Relaxed structures: CoNiAs

Films of CoNiAs with (10-10) faces were cut to different thicknesses. Each has the bulk's composition, and bare surfaces. The in-plane lattice was held at the bulk's, and all atoms relaxed.

The (10-10) surface of CoNiAs (P-62m), 5.2 Å film, relaxed in r2SCAN:
9
Lattice="6.032 0 0 0 3.3872 0 0 0 17.0944" pbc="T T F"
As 5.991 1.694 6.721
Co 4.462 0 6.844
Ni 2.227 1.694 7.125
Co 0.511 0 8.547
As 2.836 0 8.547
Ni 4.469 1.694 8.547
Ni 2.227 1.694 9.969
Co 4.462 0 10.25
As 5.991 1.694 10.373

The (10-10) surface of CoNiAs (P-62m), 5.2 Å film, relaxed in PBEsol:
9
Lattice="6.0177 0 0 0 3.3537 0 0 0 17.0944" pbc="T T F"
As 5.983 1.677 6.718
Co 4.442 0 6.831
Ni 2.229 1.677 7.115
Co 0.494 0 8.547
As 2.828 0 8.547
Ni 4.469 1.677 8.547
Ni 2.229 1.677 9.98
Co 4.442 0 10.263
As 5.983 1.677 10.377

The (10-10) surface of CoNiAs (P-62m), 10.4 Å film, relaxed in r2SCAN:
18
Lattice="6.032 0 0 0 3.3872 0 0 0 22.3059" pbc="T T F"
As 0.016 1.694 6.72
Co 4.531 0 6.812
Ni 2.288 1.694 7.123
Co 0.581 0 8.46
As 2.942 0 8.502
Ni 4.539 1.694 8.607
Ni 2.158 1.694 9.886
As 5.98 1.694 10.306
Co 4.11 0 10.608
Co 1.094 0 11.698
As 2.964 1.694 12
Ni 5.174 1.694 12.42
Ni 1.523 1.694 13.698
Co 3.597 0 13.846
As 5.958 0 13.804
Ni 5.304 1.694 15.183
Co 1.515 0 15.494
As 3.032 1.694 15.586

The (10-10) surface of CoNiAs (P-62m), 10.4 Å film, relaxed in PBEsol:
18
Lattice="6.0177 0 0 0 3.3537 0 0 0 22.3059" pbc="T T F"
As 0.024 1.677 6.731
Co 4.512 0 6.82
Ni 2.294 1.677 7.114
Co 0.57 0 8.51
As 2.931 0 8.507
Ni 4.529 1.677 8.62
Ni 2.156 1.677 9.889
As 5.966 1.677 10.309
Co 4.099 0 10.622
Co 1.09 0 11.684
As 2.957 1.677 11.997
Ni 5.164 1.677 12.416
Ni 1.52 1.677 13.686
Co 3.579 0 13.796
As 5.94 0 13.799
Ni 5.303 1.677 15.192
Co 1.503 0 15.486
As 3.033 1.677 15.575

The (10-10) surface of CoNiAs (P-62m), 15.6 Å film, relaxed in r2SCAN:
27
Lattice="6.032 0 0 0 3.3872 0 0 0 27.5174" pbc="T T F"
As 0.035 1.694 6.713
Co 4.551 0 6.805
Ni 2.308 1.694 7.114
Co 0.601 0 8.462
As 2.955 0 8.498
Ni 4.548 1.694 8.589
Ni 2.186 1.694 9.9
As 5.998 1.694 10.287
Co 4.174 0 10.572
Co 1.11 0 11.692
As 2.978 1.694 12.014
Ni 5.2 1.694 12.405
Co 3.625 0 13.759
As 5.995 0 13.759
Ni 1.539 1.694 13.759
Ni 5.2 1.694 15.112
As 2.978 1.694 15.503
Co 1.11 0 15.825
Co 4.174 0 16.946
As 5.998 1.694 17.23
Ni 2.186 1.694 17.618
Ni 4.548 1.694 18.929
As 2.955 0 19.019
Co 0.601 0 19.056
Ni 2.308 1.694 20.403
Co 4.551 0 20.712
As 0.035 1.694 20.804

The (10-10) surface of CoNiAs (P-62m), 15.6 Å film, relaxed in PBEsol:
27
Lattice="6.0177 0 0 0 3.3537 0 0 0 27.5174" pbc="T T F"
As 0.044 1.677 6.73
Co 4.531 0 6.82
Ni 2.313 1.677 7.116
Co 0.591 0 8.51
As 2.947 0 8.512
Ni 4.541 1.677 8.611
Ni 2.182 1.677 9.908
As 5.986 1.677 10.299
Co 4.156 0 10.597
Co 1.114 0 11.692
As 2.97 1.677 12.018
Ni 5.187 1.677 12.408
Co 3.609 0 13.759
As 5.98 0 13.759
Ni 1.537 1.677 13.759
Ni 5.187 1.677 15.11
As 2.97 1.677 15.5
Co 1.114 0 15.825
Co 4.156 0 16.92
As 5.986 1.677 17.219
Ni 2.182 1.677 17.61
Ni 4.541 1.677 18.907
Co 0.591 0 19.007
As 2.947 0 19.006
Ni 2.313 1.677 20.402
Co 4.531 0 20.698
As 0.044 1.677 20.787

The (10-10) surface of CoNiAs (P-62m), 20.8 Å film, relaxed in r2SCAN:
36
Lattice="6.032 0 0 0 3.3872 0 0 0 32.7289" pbc="T T F"
As 0.048 1.694 6.707
Co 4.563 0 6.8
Ni 2.32 1.694 7.108
Co 0.612 0 8.457
As 2.966 0 8.492
Ni 4.56 1.694 8.583
Ni 2.197 1.694 9.893
As 6.009 1.694 10.283
Co 4.187 0 10.562
Co 1.117 0 11.684
As 2.989 1.694 12.007
Ni 5.209 1.694 12.402
Ni 1.546 1.694 13.743
Co 3.638 0 13.765
As 6.003 0 13.757
Ni 5.214 1.694 15.119
As 2.982 1.694 15.491
Co 1.146 0 15.801
Co 4.162 0 16.928
As 5.998 1.694 17.238
Ni 2.198 1.694 17.61
Co 0.622 0 18.964
As 2.987 0 18.972
Ni 4.562 1.694 18.986
Ni 2.193 1.694 20.327
As 6.005 1.694 20.722
Co 4.133 0 21.045
Co 1.171 0 22.166
As 2.993 1.694 22.446
Ni 5.213 1.694 22.835
Ni 1.544 1.694 24.146
As 5.982 0 24.237
Co 3.628 0 24.272
Ni 5.336 1.694 25.621
Co 1.547 0 25.929
As 3.064 1.694 26.022

The (10-10) surface of CoNiAs (P-62m), 20.8 Å film, relaxed in PBEsol:
36
Lattice="6.0177 0 0 0 3.3537 0 0 0 32.7289" pbc="T T F"
As 0.054 1.677 6.729
Co 4.54 0 6.817
Ni 2.323 1.677 7.114
Co 0.601 0 8.512
As 2.957 0 8.511
Ni 4.552 1.677 8.608
Ni 2.192 1.677 9.907
As 5.995 1.677 10.299
Co 4.168 0 10.594
Co 1.118 0 11.689
As 2.981 1.677 12.015
Ni 5.195 1.677 12.411
Ni 1.546 1.677 13.749
Co 3.623 0 13.772
As 5.99 0 13.763
Ni 5.204 1.677 15.124
As 2.979 1.677 15.492
Co 1.152 0 15.808
Co 4.161 0 16.921
As 5.988 1.677 17.237
Ni 2.195 1.677 17.605
Co 0.614 0 18.956
As 2.981 0 18.966
Ni 4.555 1.677 18.98
Ni 2.186 1.677 20.318
As 5.99 1.677 20.714
Co 4.127 0 21.04
Co 1.159 0 22.135
As 2.986 1.677 22.43
Ni 5.2 1.677 22.822
Ni 1.543 1.677 24.121
Co 3.61 0 24.217
As 5.965 0 24.218
Ni 5.332 1.677 25.614
Co 1.532 0 25.912
As 3.063 1.677 26
